Relaxed structures: Sc2Pt9Ni

In Sc2Pt9Ni, one Pt atom in 18 (site 1 of 4) was replaced by Co, Ag or Au. All runs used one cell of 24 atoms, in which the atoms and the lattice relaxed.

Co substituting for Pt (site 1 of 4) in Sc2Pt9Ni (P4/mmm), 1 in 18, spin-polarized, relaxed in PBEsol:
{"group": "I4/mmm", "cell": {"a": 5.535, "c": 23.228}, "sites": [["Co", "2a", 0, 0, 0], ["Ni", "4c", 0, 0.5, 0], ["Pt", "2b", 0, 0, 0.5], ["Pt", "4e", 0, 0, 0.1642], ["Pt", "4e", 0, 0, 0.3357], ["Pt", "8f", 0.25, 0.25, 0.25], ["Pt", "16m", 0.247, 0.247, 0.0779], ["Sc", "8g", 0, 0.5, 0.1638]]}

Ag substituting for Pt (site 1 of 4) in Sc2Pt9Ni (P4/mmm), 1 in 18, spin-polarized, relaxed in PBEsol:
{"group": "I4/mmm", "cell": {"a": 5.548, "c": 23.44}, "sites": [["Ag", "2a", 0, 0, 0], ["Ni", "4c", 0, 0.5, 0], ["Pt", "2b", 0, 0, 0.5], ["Pt", "4e", 0, 0, 0.1649], ["Pt", "4e", 0, 0, 0.3338], ["Pt", "8f", 0.25, 0.25, 0.25], ["Pt", "16m", 0.2488, 0.2488, 0.4191], ["Sc", "8g", 0, 0.5, 0.1648]]}

Au substituting for Pt (site 1 of 4) in Sc2Pt9Ni (P4/mmm), 1 in 18, spin-polarized, relaxed in PBEsol:
{"group": "I4/mmm", "cell": {"a": 5.547, "c": 23.486}, "sites": [["Au", "2a", 0, 0, 0], ["Ni", "4c", 0, 0.5, 0], ["Pt", "2b", 0, 0, 0.5], ["Pt", "4e", 0, 0, 0.1652], ["Pt", "4e", 0, 0, 0.334], ["Pt", "8f", 0.25, 0.25, 0.25], ["Pt", "16m", 0.2486, 0.2486, 0.4189], ["Sc", "8g", 0, 0.5, 0.1649]]}
